Relaxed structures: Sc4ZnN3

The amount of C in Sc4ZnN3 was varied, by putting it in place of one N atom (site 2 of 2) in cells of 48 and 16 atoms. In each cell the atoms and the lattice relaxed.

Sc4ZnN3 (P63/mmc), relaxed in r2SCAN+D3(BJ)-ATM (our DFT code):
{"group": "P6_3/mmc", "cell": {"a": 3.18, "c": 24.569}, "sites": [["N", "2a", 0, 0, 0], ["N", "4f", "1/3", "2/3", 0.6071], ["Sc", "4e", 0, 0, 0.1551], ["Sc", "4f", "1/3", "2/3", 0.0516], ["Zn", "2c", "1/3", "2/3", 0.25]]}

Sc4ZnN3 (P63/mmc), relaxed in HSE06 (our DFT code):
{"group": "P6_3/mmc", "cell": {"a": 3.186, "c": 24.784}, "sites": [["N", "2a", 0, 0, 0], ["N", "4f", "1/3", "2/3", 0.6061], ["Sc", "4e", 0, 0, 0.1538], ["Sc", "4f", "1/3", "2/3", 0.0512], ["Zn", "2c", "1/3", "2/3", 0.25]]}

Sc4ZnN3 (P63/mmc), relaxed in HSEsol (our DFT code):
{"group": "P6_3/mmc", "cell": {"a": 3.162, "c": 24.564}, "sites": [["N", "2a", 0, 0, 0], ["N", "4f", "1/3", "2/3", 0.6064], ["Sc", "4e", 0, 0, 0.1541], ["Sc", "4f", "1/3", "2/3", 0.0512], ["Zn", "2c", "1/3", "2/3", 0.25]]}

Sc4ZnN3 (P63/mmc), relaxed in optB88-vdW (CP2K):
{"group": "P6_3/mmc", "cell": {"a": 3.199, "c": 24.692}, "sites": [["N", "2a", 0, 0, 0], ["N", "4f", "1/3", "2/3", 0.6073], ["Sc", "4e", 0, 0, 0.1543], ["Sc", "4f", "1/3", "2/3", 0.0512], ["Zn", "2c", "1/3", "2/3", 0.25]]}

C substituting for N (site 2 of 2) in Sc4ZnN3 (P63/mmc), 5.56% C, relaxed in r2SCAN (our DFT code):
{"group": "P31m", "cell": {"a": 5.537, "c": 24.711}, "sites": [["C", "1a", 0, 0, 0.3926], ["N", "1a", 0, 0, 0.106], ["N", "2b", "1/3", "2/3", 0.1059], ["N", "2b", "1/3", "2/3", 0.3936], ["N", "3c", 0, 0.3333, 0.9993], ["N", "3c", 0, 0.3336, 0.5017], ["N", "3c", 0, 0.6666, 0.8927], ["N", "3c", 0, 0.6669, 0.6082], ["Sc", "1a", 0, 0, 0.5523], ["Sc", "1a", 0, 0, 0.948], ["Sc", "2b", "1/3", "2/3", 0.5523], ["Sc", "2b", "1/3", "2/3", 0.948], ["Sc", "3c", 0, 0.3332, 0.1537], ["Sc", "3c", 0, 0.3333, 0.8449], ["Sc", "3c", 0, 0.3334, 0.6557], ["Sc", "3c", 0, 0.3371, 0.3462], ["Sc", "3c", 0, 0.6665, 0.0507], ["Sc", "3c", 0, 0.6667, 0.4493], ["Zn", "1a", 0, 0, 0.7504], ["Zn", "2b", "1/3", "2/3", 0.7504], ["Zn", "3c", 0, 0.6616, 0.2479]]}

C substituting for N (site 2 of 2) in Sc4ZnN3 (P63/mmc), 5.56% C, relaxed in PBEsol (our DFT code):
{"group": "P31m", "cell": {"a": 5.494, "c": 24.564}, "sites": [["C", "1a", 0, 0, 0.3924], ["N", "1a", 0, 0, 0.1063], ["N", "2b", "1/3", "2/3", 0.1062], ["N", "2b", "1/3", "2/3", 0.3934], ["N", "3c", 0, 0.3333, 0.9993], ["N", "3c", 0, 0.3335, 0.5015], ["N", "3c", 0, 0.6667, 0.8924], ["N", "3c", 0, 0.6668, 0.6084], ["Sc", "1a", 0, 0, 0.552], ["Sc", "1a", 0, 0, 0.9484], ["Sc", "2b", "1/3", "2/3", 0.5521], ["Sc", "2b", "1/3", "2/3", 0.9483], ["Sc", "3c", 0, 0.3332, 0.153], ["Sc", "3c", 0, 0.3333, 0.8457], ["Sc", "3c", 0, 0.3334, 0.6549], ["Sc", "3c", 0, 0.3376, 0.3467], ["Sc", "3c", 0, 0.6662, 0.4497], ["Sc", "3c", 0, 0.6666, 0.0504], ["Zn", "1a", 0, 0, 0.7504], ["Zn", "2b", "1/3", "2/3", 0.7504], ["Zn", "3c", 0, 0.6614, 0.2478]]}

C substituting for N (site 2 of 2) in Sc4ZnN3 (P63/mmc), 5.56% C, relaxed in r2SCAN+D3(BJ)-ATM (our DFT code):
{"group": "P31m", "cell": {"a": 5.519, "c": 24.62}, "sites": [["C", "1a", 0, 0, 0.3924], ["N", "1a", 0, 0, 0.1061], ["N", "2b", "1/3", "2/3", 0.106], ["N", "2b", "1/3", "2/3", 0.3934], ["N", "3c", 0, 0.3333, 0.9993], ["N", "3c", 0, 0.3336, 0.5017], ["N", "3c", 0, 0.6667, 0.8926], ["N", "3c", 0, 0.6669, 0.6082], ["Sc", "1a", 0, 0, 0.5523], ["Sc", "1a", 0, 0, 0.948], ["Sc", "2b", "1/3", "2/3", 0.5523], ["Sc", "2b", "1/3", "2/3", 0.9479], ["Sc", "3c", 0, 0.3332, 0.1541], ["Sc", "3c", 0, 0.3333, 0.8446], ["Sc", "3c", 0, 0.3334, 0.6559], ["Sc", "3c", 0, 0.337, 0.3458], ["Sc", "3c", 0, 0.6666, 0.0508], ["Sc", "3c", 0, 0.6666, 0.4491], ["Zn", "1a", 0, 0, 0.7504], ["Zn", "2b", "1/3", "2/3", 0.7504], ["Zn", "3c", 0, 0.6628, 0.248]]}

C substituting for N (site 2 of 2) in Sc4ZnN3 (P63/mmc), 5.56% C, relaxed in HSE06 (our DFT code):
{"group": "P31m", "cell": {"a": 5.53, "c": 24.873}, "sites": [["C", "1a", 0, 0, 0.3941], ["N", "1a", 0, 0, 0.1048], ["N", "2b", "1/3", "2/3", 0.1045], ["N", "2b", "1/3", "2/3", 0.3949], ["N", "3c", 0, 0.3333, 0.999], ["N", "3c", 0, 0.3338, 0.5021], ["N", "3c", 0, 0.6666, 0.8935], ["N", "3c", 0, 0.6669, 0.6074], ["Sc", "1a", 0, 0, 0.5522], ["Sc", "1a", 0, 0, 0.948], ["Sc", "2b", "1/3", "2/3", 0.5522], ["Sc", "2b", "1/3", "2/3", 0.948], ["Sc", "3c", 0, 0.3333, 0.8457], ["Sc", "3c", 0, 0.3334, 0.6548], ["Sc", "3c", 0, 0.3336, 0.1522], ["Sc", "3c", 0, 0.3368, 0.3476], ["Sc", "3c", 0, 0.6666, 0.05], ["Sc", "3c", 0, 0.6671, 0.4498], ["Zn", "1a", 0, 0, 0.7503], ["Zn", "2b", "1/3", "2/3", 0.7503], ["Zn", "3c", 0, 0.6599, 0.2482]]}

C substituting for N (site 2 of 2) in Sc4ZnN3 (P63/mmc), 5.56% C, relaxed in HSEsol (our DFT code):
{"group": "P31m", "cell": {"a": 5.489, "c": 24.656}, "sites": [["C", "1a", 0, 0, 0.3937], ["N", "1a", 0, 0, 0.105], ["N", "2b", "1/3", "2/3", 0.1048], ["N", "2b", "1/3", "2/3", 0.3946], ["N", "3c", 0, 0.3333, 0.999], ["N", "3c", 0, 0.3337, 0.502], ["N", "3c", 0, 0.6666, 0.8932], ["N", "3c", 0, 0.6669, 0.6076], ["Sc", "1a", 0, 0, 0.5524], ["Sc", "1a", 0, 0, 0.9479], ["Sc", "2b", "1/3", "2/3", 0.5524], ["Sc", "2b", "1/3", "2/3", 0.9479], ["Sc", "3c", 0, 0.3333, 0.8454], ["Sc", "3c", 0, 0.3334, 0.6552], ["Sc", "3c", 0, 0.3336, 0.1525], ["Sc", "3c", 0, 0.3371, 0.3473], ["Sc", "3c", 0, 0.6666, 0.0501], ["Sc", "3c", 0, 0.6667, 0.4498], ["Zn", "1a", 0, 0, 0.7504], ["Zn", "2b", "1/3", "2/3", 0.7504], ["Zn", "3c", 0, 0.6591, 0.248]]}

C substituting for N (site 2 of 2) in Sc4ZnN3 (P63/mmc), 16.7% C, relaxed in r2SCAN (our DFT code):
16
Lattice="3.2102 0 0 -1.6051 2.7801 0 0 0 24.9688" pbc="T T T"
N 0 0 0.055
Sc 0 1.853 1.319
N 1.605 0.927 2.686
Sc 0 0 3.861
Zn 0 1.853 6.209
Sc 0 0 8.581
N 1.605 0.927 9.715
Sc 0 1.853 11.152
N 0 0 12.331
Sc 1.605 0.927 13.714
C 0 1.853 15.106
Sc 0 0 16.251
Zn 1.605 0.927 18.918
Sc 0 0 21.219
N 0 1.853 22.392
Sc 1.605 0.927 23.757

C substituting for N (site 2 of 2) in Sc4ZnN3 (P63/mmc), 16.7% C, relaxed in PBEsol (our DFT code):
16
Lattice="3.1846 0 0 -1.5923 2.758 0 0 0 24.7929" pbc="T T T"
N 0 0 0.052
Sc 0 1.839 1.3
N 1.592 0.919 2.674
Sc 0 0 3.816
Zn 0 1.839 6.168
Sc 0 0 8.533
N 1.592 0.919 9.648
Sc 0 1.839 11.076
N 0 0 12.258
Sc 1.592 0.919 13.606
C 0 1.839 15.005
Sc 0 0 16.14
Zn 1.592 0.919 18.773
Sc 0 0 21.082
N 0 1.839 22.222
Sc 1.592 0.919 23.594

C substituting for N (site 2 of 2) in Sc4ZnN3 (P63/mmc), 16.7% C, relaxed in r2SCAN+D3(BJ)-ATM (our DFT code):
16
Lattice="3.2002 0 0 -1.6001 2.7715 0 0 0 24.8628" pbc="T T T"
N 0 0 0.052
Sc 0 1.848 1.314
N 1.6 0.924 2.676
Sc 0 0 3.852
Zn 0 1.848 6.184
Sc 0 0 8.539
N 1.6 0.924 9.673
Sc 0 1.848 11.104
N 0 0 12.283
Sc 1.6 0.924 13.66
C 0 1.848 15.05
Sc 0 0 16.196
Zn 1.6 0.924 18.83
Sc 0 0 21.116
N 0 1.848 22.29
Sc 1.6 0.924 23.651

C substituting for N (site 2 of 2) in Sc4ZnN3 (P63/mmc), 16.7% C, relaxed in HSE06 (our DFT code):
16
Lattice="3.2069 0 0 -1.6035 2.7773 0 0 0 25.1416" pbc="T T T"
N 0 0 0.06
Sc 0 1.852 1.322
N 1.603 0.926 2.683
Sc 0 0 3.86
Zn 0 1.852 6.254
Sc 0 0 8.665
N 1.603 0.926 9.805
Sc 0 1.852 11.233
N 0 0 12.41
Sc 1.603 0.926 13.796
C 0 1.852 15.181
Sc 0 0 16.317
Zn 1.603 0.926 19.058
Sc 0 0 21.407
N 0 1.852 22.575
Sc 1.603 0.926 23.937

C substituting for N (site 2 of 2) in Sc4ZnN3 (P63/mmc), 16.7% C, relaxed in HSEsol (our DFT code):
16
Lattice="3.1829 0 0 -1.5915 2.7565 0 0 0 24.9209" pbc="T T T"
N 0 0 0.059
Sc 0 1.838 1.312
N 1.591 0.919 2.665
Sc 0 0 3.833
Zn 0 1.838 6.199
Sc 0 0 8.579
N 1.591 0.919 9.715
Sc 0 1.838 11.129
N 0 0 12.304
Sc 1.591 0.919 13.673
C 0 1.838 15.054
Sc 0 0 16.186
Zn 1.591 0.919 18.894
Sc 0 0 21.21
N 0 1.838 22.371
Sc 1.591 0.919 23.724

C substituting for N (site 2 of 2) in Sc4ZnN3 (P63/mmc), 16.7% C, relaxed in optB88-vdW (CP2K):
16
Lattice="3.2185 0 0 -1.6092 2.7873 0 0 0 24.96" pbc="T T T"
N 0 0 0.05
Sc 0 1.858 1.311
N 1.609 0.929 2.695
Sc 0 0 3.848
Zn 0 1.858 6.22
Sc 0 0 8.587
N 1.609 0.929 9.709
Sc 0 1.858 11.15
N 0 0 12.337
Sc 1.609 0.929 13.705
C 0 1.858 15.109
Sc 0 0 16.247
Zn 1.609 0.929 18.896
Sc 0 0 21.219
N 0 1.858 22.368
Sc 1.609 0.929 23.75
